Crystal record: Hg2Cd2S2TeSe (P4/mmm)

This crystal was derived from MgCdSSe (P4/mmm; itself made from MgCdS2 by substitution) by replacing 50% of the Se by Te in an ordered pattern, then replacing Mg by Hg.

How was it computed?
The geometry is from r2SCAN (our DFT code, 500 eV cutoff) under symmetry constraints. Values from the hybrid HSE06 (our DFT code) and PBEsol (our DFT code) follow a separate relaxation.

Computing times, on virtual CPUs of a shared Intel Xeon server
Method | k-points | One run
r2SCAN (our DFT code) | 6×6×6 | 2.2 min on 1 CPU
r2SCAN (VASP) | 6×6×6 | not given
PBEsol (our DFT code) | 6×6×6 | 2 min on 1 CPU
MS-B86bl (VASP) | 6×6×6 | not given
r2SCAN+D3(BJ) (our DFT code) | 6×6×6 | 96 s on 1 CPU
HSE12s+SOC (our DFT code) | 4×4×4 | 6.7 min on 8 CPUs
HSE06 (our DFT code) | 6×6×6 | 2.3 min on 8 CPUs
One run is the wall time to compute the 8-atom cell from scratch, at fixed geometry with those k-points, plus any analysis of its bands, orbitals and charges, which differs between methods.

A machine-learned potential finds that this structure, once disturbed, distorts and gains at least 182 meV per atom. The formation energy's elemental references include the S8 molecule. HSE06 tends to make a metal's bands too wide and its moments too large, so a GGA is often nearer to measurement. The density of states is a broadened average over interpolated bands, and can be 20% or more from the value at the Fermi level itself.

What does the calculation predict?
Property | r2SCAN | HSE06 | PBEsol
Formation energy (eV/atom) | −0.284 | −0.235 | −0.199
Volume per atom (Å³) | 23.43 | 23.34 | 22.59
Density of states at E_F (states/eV per atom) | 0.27 | 0.19 | 0.35

It has no band gap in r2SCAN. It has none in HSE06 either.

What is known of its stability?
At 0 K, the machine-learned potential PET-MAD-S 1.6 finds it unstable, with imaginary vibration at the zone centre (down to 28i cm⁻¹).

Where are the atoms?
data_Hg2Cd2S2TeSe
_symmetry_space_group_name_H-M 'P4/mmm'
_symmetry_Int_Tables_number 123
_cell_length_a 5.777
_cell_length_b 5.777
_cell_length_c 5.616
_cell_angle_alpha 90
_cell_angle_beta 90
_cell_angle_gamma 90
loop_
_atom_site_label
_atom_site_fract_x
_atom_site_fract_y
_atom_site_fract_z
Hg1 0 0 0.5
Hg2 0.5 0.5 0.5
S1 0 0.5 0.5
Te1 0 0 0
Se1 0.5 0.5 0
Cd1 0 0.5 0